Relaxed structures: Ag7In3

Biaxial strain was applied to Ag7In3 in the (0001) plane. Positive strain is tensile. The atoms and the rest of the lattice relaxed, so that the only stress is the imposed one.

Ag7In3 (P3m1), -0.75% biaxial strain in the (0001) plane, relaxed in PBE+D3(BJ) (GPAW):
{"group": "P3m1", "cell": {"a": 2.969, "c": 24.779}, "sites": [["Ag", "1a", 0, 0, 0.3452], ["Ag", "1a", 0, 0, 0.5325], ["Ag", "1a", 0, 0, 0.9601], ["Ag", "1c", "2/3", "1/3", 0.0536], ["Ag", "1c", "2/3", "1/3", 0.2517], ["Ag", "1c", "2/3", "1/3", 0.4387], ["Ag", "1c", "2/3", "1/3", 0.8665], ["In", "1a", 0, 0, 0.1526], ["In", "1a", 0, 0, 0.764], ["In", "1c", "2/3", "1/3", 0.6353]]}

Ag7In3 (P3m1), -1.5% biaxial strain in the (0001) plane, relaxed in PBE+D3(BJ) (GPAW):
{"group": "P3m1", "cell": {"a": 2.946, "c": 24.957}, "sites": [["Ag", "1a", 0, 0, 0.3457], ["Ag", "1a", 0, 0, 0.5328], ["Ag", "1a", 0, 0, 0.9595], ["Ag", "1c", "2/3", "1/3", 0.0531], ["Ag", "1c", "2/3", "1/3", 0.2522], ["Ag", "1c", "2/3", "1/3", 0.4391], ["Ag", "1c", "2/3", "1/3", 0.866], ["In", "1a", 0, 0, 0.1525], ["In", "1a", 0, 0, 0.7637], ["In", "1c", "2/3", "1/3", 0.6354]]}

Ag7In3 (P3m1), -2.25% biaxial strain in the (0001) plane, relaxed in PBE+D3(BJ) (GPAW):
{"group": "P3m1", "cell": {"a": 2.924, "c": 25.127}, "sites": [["Ag", "1a", 0, 0, 0.3461], ["Ag", "1a", 0, 0, 0.533], ["Ag", "1a", 0, 0, 0.9592], ["Ag", "1c", "2/3", "1/3", 0.0527], ["Ag", "1c", "2/3", "1/3", 0.2526], ["Ag", "1c", "2/3", "1/3", 0.4394], ["Ag", "1c", "2/3", "1/3", 0.8656], ["In", "1a", 0, 0, 0.1526], ["In", "1a", 0, 0, 0.7635], ["In", "1c", "2/3", "1/3", 0.6354]]}

Ag7In3 (P3m1), -2.25% biaxial strain in the (0001) plane, other dimensions held, relaxed in PBE+D3(BJ) (GPAW):
{"group": "P3m1", "cell": {"a": 2.924, "c": 24.609}, "sites": [["Ag", "1a", 0, 0, 0.3459], ["Ag", "1a", 0, 0, 0.534], ["Ag", "1a", 0, 0, 0.959], ["Ag", "1c", "2/3", "1/3", 0.053], ["Ag", "1c", "2/3", "1/3", 0.2518], ["Ag", "1c", "2/3", "1/3", 0.4398], ["Ag", "1c", "2/3", "1/3", 0.8649], ["In", "1a", 0, 0, 0.1524], ["In", "1a", 0, 0, 0.7627], ["In", "1c", "2/3", "1/3", 0.6366]]}
